Relaxed structures: Mg5Ni

Films of Mg5Ni with (110) faces were cut to different thicknesses. Each has the bulk's composition, and bare surfaces. The in-plane lattice was held at the bulk's, and all atoms relaxed.

The (110) surface of Mg5Ni (P4/mmm), 4.4 Å film, relaxed in r2SCAN:
12
Lattice="11.8355 0 0 0 4.4321 0 0 0 15.2076" pbc="T T F"
Mg 4.408 2.216 6.374
Mg 7.427 2.216 6.374
Mg 2.225 0 6.519
Mg 9.611 0 6.519
Mg 0 2.216 6.55
Ni 5.918 0 6.902
Ni 5.918 2.216 8.306
Mg 0 0 8.658
Mg 2.225 2.216 8.689
Mg 9.611 2.216 8.689
Mg 4.408 0 8.834
Mg 7.427 0 8.834

The (110) surface of Mg5Ni (P4/mmm), 4.4 Å film, relaxed in PBEsol:
12
Lattice="11.89 0 0 0 4.4152 0 0 0 15.2076" pbc="T T F"
Mg 4.424 2.208 6.365
Mg 7.466 2.208 6.365
Mg 2.226 0 6.52
Mg 9.664 0 6.52
Mg 0 2.208 6.55
Ni 5.945 0 6.928
Ni 5.945 2.208 8.28
Mg 0 0 8.658
Mg 2.226 2.208 8.688
Mg 9.664 2.208 8.688
Mg 4.424 0 8.842
Mg 7.466 0 8.842

The (110) surface of Mg5Ni (P4/mmm), 4.4 Å film, relaxed in r2SCAN+rVV10:
12
Lattice="11.8201 0 0 0 4.4209 0 0 0 15.2076" pbc="T T F"
Mg 4.401 2.21 6.367
Mg 7.419 2.21 6.367
Mg 2.221 0 6.513
Mg 9.599 0 6.513
Mg 0 2.21 6.543
Ni 5.91 0 6.908
Ni 5.91 2.21 8.299
Mg 0 0 8.665
Mg 2.221 2.21 8.694
Mg 9.599 2.21 8.694
Mg 4.401 0 8.841
Mg 7.419 0 8.841

The (110) surface of Mg5Ni (P4/mmm), 6.6 Å film, relaxed in r2SCAN:
18
Lattice="11.8355 0 0 0 4.4321 0 0 0 17.4152" pbc="T T F"
Mg 2.295 0 6.438
Mg 9.541 0 6.438
Mg 0 2.216 6.483
Mg 4.48 2.216 6.477
Mg 7.356 2.216 6.477
Ni 5.918 0 6.759
Mg 0 0 8.708
Mg 4.401 0 8.708
Mg 7.435 0 8.708
Mg 2.207 2.216 8.708
Ni 5.918 2.216 8.708
Mg 9.629 2.216 8.708
Ni 5.918 0 10.656
Mg 0 2.216 10.932
Mg 4.48 2.216 10.938
Mg 7.356 2.216 10.938
Mg 2.295 0 10.977
Mg 9.541 0 10.977

The (110) surface of Mg5Ni (P4/mmm), 6.6 Å film, relaxed in PBEsol:
18
Lattice="11.89 0 0 0 4.4152 0 0 0 17.4152" pbc="T T F"
Mg 2.297 0 6.436
Mg 9.593 0 6.436
Mg 0 2.208 6.478
Mg 4.505 2.208 6.487
Mg 7.385 2.208 6.487
Ni 5.945 0 6.799
Mg 0 0 8.708
Mg 4.396 0 8.708
Mg 7.494 0 8.708
Mg 2.202 2.208 8.708
Ni 5.945 2.208 8.708
Mg 9.688 2.208 8.708
Ni 5.945 0 10.616
Mg 0 2.208 10.937
Mg 4.505 2.208 10.929
Mg 7.385 2.208 10.929
Mg 2.297 0 10.98
Mg 9.593 0 10.98

The (110) surface of Mg5Ni (P4/mmm), 6.6 Å film, relaxed in r2SCAN+rVV10:
18
Lattice="11.8201 0 0 0 4.4209 0 0 0 17.4152" pbc="T T F"
Mg 2.289 0 6.434
Mg 9.531 0 6.434
Mg 0 2.21 6.476
Mg 4.473 2.21 6.478
Mg 7.347 2.21 6.478
Ni 5.91 0 6.772
Mg 0 0 8.708
Mg 4.386 0 8.708
Mg 7.434 0 8.708
Mg 2.2 2.21 8.708
Ni 5.91 2.21 8.708
Mg 9.62 2.21 8.708
Ni 5.91 0 10.643
Mg 0 2.21 10.939
Mg 4.473 2.21 10.937
Mg 7.347 2.21 10.937
Mg 2.289 0 10.981
Mg 9.531 0 10.981
